Y2SiTe (P4/mmm)

This crystal was built from Y2SiSe (P4/mmm) by replacing Se by Te.

Structure relaxed by r2SCAN in our DFT code. Relaxed separately: the hybrid HSE06 (our DFT code), PBEsol (our DFT code) and the machine-learned potential PET-OMAD-S.

Computing times, on virtual CPUs of a shared AMD EPYC server
Method | k-points | One run
r2SCAN (our DFT code) | 10×10×7 | 28 s on 1 CPU
r2SCAN (GPAW) | 10×10×7 | not given
PBEsol (our DFT code) | 10×10×7 | 16 s on 1 CPU
r2SCAN+SOC (our DFT code) | 10×10×7 | 70 s on 1 CPU
TM (VASP) | 10×10×7 | not given
HSEsol (our DFT code) | 8×8×6 | 50 s on 4 CPUs
HSE06 (our DFT code) | 8×8×6 | 40 s on 4 CPUs
PET-OMAD-S | n/a | under 1 s on 1 CPU
One run is the wall time to compute the 4-atom cell from scratch, at fixed geometry with those k-points, plus any analysis of its bands, orbitals and charges, which differs between methods.

The Fermi velocity is from interpolated bands, which at times puts it 10 to 20% too low. HSE06 tends to make a metal's bands too wide and its moments too large, so a GGA is often nearer to measurement. The density of states is a broadened average over interpolated bands, and can be 20% or more from the value at the Fermi level itself.

data_Y2SiTe
_symmetry_space_group_name_H-M 'P4/mmm'
_symmetry_Int_Tables_number 123
_cell_length_a 4.266
_cell_length_b 4.266
_cell_length_c 5.99
_cell_angle_alpha 90
_cell_angle_beta 90
_cell_angle_gamma 90
loop_
_atom_site_label
_atom_site_fract_x
_atom_site_fract_y
_atom_site_fract_z
Si1 0 0 0.5
Te1 0.5 0.5 0
Y1 0 0 0
Y2 0.5 0.5 0.5

Property | r2SCAN | HSE06 | PBEsol | PET-OMAD-S
Formation energy (eV/atom) | −1.206 | −1.199 | −1.073 | −1.079
Volume per atom (Å³) | 27.26 | 26.97 | 26.07 | 26.03
Bulk modulus (GPa) | n/a | 69 | 71 | 65
Density of states at E_F (states/eV per atom) | 0.22 | 0.19 | 0.26 | n/a
Shear modulus (GPa) | n/a | 38 | 37 | 38
Debye temperature from elasticity (K) | n/a | 301 | 295 | 299
Highest phonon at Γ (cm⁻¹) | 233 | 234 | 240 | 235
Mean Fermi velocity (10⁵ m/s) | 5.1 | 5.9 | 5.0 | n/a

It has no band gap in r2SCAN, and the states at the Fermi level are mainly Y d and Si p. It has none in HSEsol or HSE06 either.

At 0 K, r2SCAN finds no imaginary vibration at the zone centre.